Relaxed structures: Si

Films of Si with (0001) faces were cut to different thicknesses. Hydrogen caps every broken bond. The in-plane lattice was held at the bulk's, and all atoms relaxed.

The (0001) surface of Si (P63/mmc), 6.4 Å film, hydrogen-capped, relaxed in PBE (VASP):
6
Lattice="3.8505 0 0 -1.9253 3.3346 0 0 0 19.9233" pbc="T T F"
H 0 2.223 6.5
Si 0 2.223 8.002
Si 1.925 1.112 8.773
Si 1.925 1.112 11.15
Si 0 2.223 11.921
H 0 2.223 13.424

The (0001) surface of Si (P63/mmc), 9.5 Å film, hydrogen-capped, relaxed in PBE (VASP):
8
Lattice="3.8505 0 0 -1.9253 3.3346 0 0 0 23.1055" pbc="T T F"
H 0 2.223 6.5
Si 0 2.223 8.003
Si 1.925 1.112 8.773
Si 1.925 1.112 11.151
Si 0 2.223 11.954
Si 0 2.223 14.332
Si 1.925 1.112 15.102
H 1.925 1.112 16.605

The (0001) surface of Si (P63/mmc), 12.7 Å film, hydrogen-capped, relaxed in PBE (VASP):
10
Lattice="3.8505 0 0 -1.9253 3.3346 0 0 0 26.2877" pbc="T T F"
H 0 2.223 6.501
Si 0 2.223 8.004
Si 1.925 1.112 8.774
Si 1.925 1.112 11.153
Si 0 2.223 11.954
Si 0 2.223 14.333
Si 1.925 1.112 15.135
Si 1.925 1.112 17.514
Si 0 2.223 18.284
H 0 2.223 19.787

The (0001) surface of Si (P63/mmc), 15.9 Å film, hydrogen-capped, relaxed in PBE (VASP):
12
Lattice="3.8505 0 0 -1.9253 3.3346 0 0 0 29.47" pbc="T T F"
H 0 2.223 6.501
Si 0 2.223 8.004
Si 1.925 1.112 8.774
Si 1.925 1.112 11.153
Si 0 2.223 11.955
Si 0 2.223 14.335
Si 1.925 1.112 15.135
Si 1.925 1.112 17.515
Si 0 2.223 18.317
Si 0 2.223 20.696
Si 1.925 1.112 21.466
H 1.925 1.112 22.969
